Relaxed structures: TlGa3Ge4Te4

One point defect at a time was put into TlGa3Ge4Te4: Ga vacancy (site 3 of 3); Ga interstitial; Ge interstitial. The perfect cell has 24 atoms. Its lattice was held, and the atoms relaxed.

TlGa3Ge4Te4 (P1), relaxed in rVV10:
24
Lattice="-0.691 -4.2102 7.252 0.691 -4.2102 -7.252 11.8995 -2.1051 -0.0218" pbc="T T T"
Ge 0.941 -4.211 -4.821
Ga 3.462 -4.21 -4.587
Te 8.02 -4.21 -4.046
Te 4.59 -6.315 -3.306
Ga 9.198 -6.315 -2.767
Ge 11.685 -6.315 -2.553
Ge 0.256 -6.315 -1.185
Ge 0.256 -2.105 -1.185
Tl 2.925 -6.316 -0.878
Tl 2.925 -2.106 -0.878
Te 7.783 -6.315 -0.423
Te 7.783 -2.105 -0.423
Te 4.397 -8.421 0.528
Te 4.397 -4.211 0.528
Ga 8.866 -8.42 0.95
Ga 8.866 -4.21 0.95
Ge 11.347 -8.42 1.201
Ge 11.347 -4.21 1.201
Ge 0.25 -4.211 2.431
Ga 2.771 -4.21 2.665
Te 7.329 -4.21 3.206
Te 3.899 -6.315 3.946
Ga 8.507 -6.315 4.485
Ge 10.994 -6.315 4.699

A neutral Ga vacancy (site 3 of 3) in TlGa3Ge4Te4 (P1), 24-atom cell, relaxed in rVV10:
23
Lattice="-0.691 -4.2102 7.252 0.691 -4.2102 -7.252 11.8995 -2.1051 -0.0218" pbc="T T T"
Ge 0.936 -4.285 -4.855
Ga 3.49 -4.276 -4.609
Te 4.587 -6.408 -3.346
Ga 9.193 -6.082 -2.74
Ge 11.675 -6.448 -2.582
Ge 11.901 -8.673 -1.377
Ge 0.264 -2.287 -1.165
Tl 2.735 -6.554 -1.019
Tl 2.945 -2.167 -0.906
Te 7.834 -6.147 -0.339
Te 7.782 -1.86 -0.302
Te 4.256 -4.422 0.408
Te 4.415 -8.486 0.494
Ge 11.36 -8.513 1.103
Ga 8.866 -8.282 1.07
Ga 8.729 -3.97 1.054
Ge 11.263 -4.258 1.196
Ge 0.234 -4.306 2.323
Ga 2.764 -4.295 2.627
Te 7.293 -3.904 3.311
Te 8.219 -7.624 3.701
Te 3.929 -6.378 3.922
Ge 10.822 -6.68 4.514

A neutral Ga interstitial in TlGa3Ge4Te4 (P1), 24-atom cell, relaxed in rVV10:
25
Lattice="-0.691 -4.2102 7.252 0.691 -4.2102 -7.252 11.8995 -2.1051 -0.0218" pbc="T T T"
Ge 0.829 -4.192 -4.822
Ga 3.311 -4.208 -4.537
Te 7.977 -4.192 -4.043
Te 4.549 -6.307 -3.332
Ga 9.2 -6.278 -2.801
Ge 11.661 -6.312 -2.538
Ga 6.04 -8.428 -1.767
Ge 0.237 -6.316 -1.197
Ge 0.269 -2.102 -1.203
Tl 2.908 -6.274 -0.837
Tl 2.927 -2.166 -0.823
Te 7.811 -6.293 -0.434
Te 7.871 -2.107 -0.437
Te 4.51 -4.228 0.534
Te 4.335 -8.425 0.628
Ga 8.943 -4.214 0.937
Ga 8.858 -8.398 0.981
Ge 11.331 -8.397 1.184
Ge 11.403 -4.227 1.191
Ge 0.286 -4.223 2.416
Ga 2.798 -4.232 2.608
Te 7.391 -4.208 3.171
Te 3.881 -6.344 3.939
Ga 8.565 -6.335 4.436
Ge 11.043 -6.318 4.678

A neutral Ge interstitial in TlGa3Ge4Te4 (P1), 24-atom cell, relaxed in rVV10:
25
Lattice="-0.691 -4.2102 7.252 0.691 -4.2102 -7.252 11.8995 -2.1051 -0.0218" pbc="T T T"
Ge 6.353 -6.234 -5.54
Ge 0.905 -4.119 -4.887
Ga 3.43 -4.087 -4.641
Te 7.875 -4.103 -4.063
Te 4.518 -6.247 -3.325
Ga 9.149 -6.162 -2.79
Ge 11.621 -6.201 -2.636
Ge 11.778 -8.345 -1.323
Ge 0.232 -2.038 -1.226
Tl 2.921 -2.037 -0.962
Tl 2.592 -6.202 -0.93
Te 7.745 -6.209 -0.457
Te 7.828 -2.015 -0.441
Te 4.394 -8.258 0.435
Te 4.421 -4.224 0.452
Ga 8.862 -4.151 0.937
Ga 8.794 -8.289 0.959
Ge 11.266 -8.336 1.159
Ge 11.336 -4.135 1.16
Ge 0.242 -4.143 2.352
Ga 2.756 -4.189 2.611
Te 7.341 -4.108 3.217
Te 3.948 -6.245 3.893
Ga 8.514 -6.271 4.416
Ge 10.984 -6.276 4.619
